GaB3As2Sb2 (P3m1)

This crystal was derived from GaAl3As2Sb2 (P3m1; itself made from AlAs by substitution) by replacing Al by B.

The geometry is from PBEsol (VASP, 520 eV cutoff) under symmetry constraints. Values from the machine-learned potential SevenNet-0 follow a separate relaxation.

Computing times, on virtual CPUs of a shared server
Method | k-points | One run
PBEsol (VASP) | 12×12×3 | 1.9 min on 1 CPU
SevenNet-0 | n/a | under 1 s on 1 CPU
One run is the wall time to compute the 8-atom cell from scratch, at fixed geometry with those k-points, plus any analysis of its bands, orbitals and charges, which differs between methods.

The density of states is a broadened average over interpolated bands, and can be 20% or more from the value at the Fermi level itself.

Property | PBEsol | SevenNet-0
Formation energy (eV/atom) | 0.214 | 0.153
Volume per atom (Å³) | 17.94 | 18.05
Bulk modulus (GPa) | n/a | 94
Density of states at E_F (states/eV per atom) | 0.06 | n/a

It has no band gap in PBEsol.

At 0 K, SevenNet-0 finds no imaginary vibration in a supercell of 32 atoms. In PBEsol it is unstable against its elements.

data_GaB3As2Sb2
_symmetry_space_group_name_H-M 'P3m1'
_symmetry_Int_Tables_number 156
_cell_length_a 3.672
_cell_length_b 3.672
_cell_length_c 12.286
_cell_angle_alpha 90
_cell_angle_beta 90
_cell_angle_gamma 120
loop_
_atom_site_label
_atom_site_fract_x
_atom_site_fract_y
_atom_site_fract_z
B1 0.6667 0.3333 0.2721
B2 0.3333 0.6667 0.4949
B3 0.6667 0.3333 0.7441
Ga1 0.3333 0.6667 0.9955
As1 0.6667 0.3333 0.4423
As2 0.6667 0.3333 0.9133
Sb1 0.3333 0.6667 0.2086
Sb2 0.3333 0.6667 0.6811